Relaxed structures: VTaSi2

In VTaSi2, every Si atom was replaced by C or Ge. Each began in the structure of VTaSi2, and the atoms and the lattice relaxed within its symmetry.

VTaSi2 (R-3m), unstable to distortion according to a learned potential, relaxed in PBE (GPAW):
{"group": "R-3m", "cell": {"a": 3.582, "c": 17.152}, "sites": [["Si", "6c", 0, 0, 0.2565], ["Ta", "3b", 0, 0, 0.5], ["V", "3a", 0, 0, 0]]}

VTaGe2 (R-3m), held on the lattice of VTaSi2, relaxed in PBE (GPAW):
{"group": "R-3m", "cell": {"a": 3.582, "c": 17.152}, "sites": [["Ge", "6c", 0, 0, 0.2564], ["Ta", "3b", 0, 0, 0.5], ["V", "3a", 0, 0, 0]]}
